Relaxed structures: GeSb2SeTe3

In a sheet of GeSb2SeTe3, every Sb atom was replaced by Sc or Bi. Each began in the structure of GeSb2SeTe3, and the atoms and the in-plane lattice relaxed within its symmetry.

A sheet of GeSb2SeTe3, relaxed in PBE (VASP):
7
Lattice="4.2075 0 0 -2.1038 3.6438 0 0 0 23.7484" pbc="T T F"
Te 0 0 6.438
Sb 0 2.429 8.189
Se 2.104 1.215 10.007
Sb 0 0 11.83
Te 0 2.429 13.603
Ge 2.104 1.215 15.905
Te 0 0 17.344

A sheet of GeSc2SeTe3, relaxed in PBE (VASP):
7
Lattice="4.019 0 0 -2.0095 3.4806 0 0 0 23.8286" pbc="T T F"
Te 0 0 6.726
Sc 0 2.32 8.357
Se 2.01 1.16 10.071
Sc 0 0 11.699
Te 0 2.32 13.397
Ge 2.01 1.16 15.902
Te 0 0 17.416

A sheet of GeBi2SeTe3, relaxed in PBE (VASP):
7
Lattice="4.2832 0 0 -2.1416 3.7093 0 0 0 24.5798" pbc="T T F"
Te 0 0 6.704
Bi 0 2.473 8.496
Se 2.142 1.236 10.398
Bi 0 0 12.299
Te 0 2.473 14.114
Ge 2.142 1.236 16.397
Te 0 0 17.801
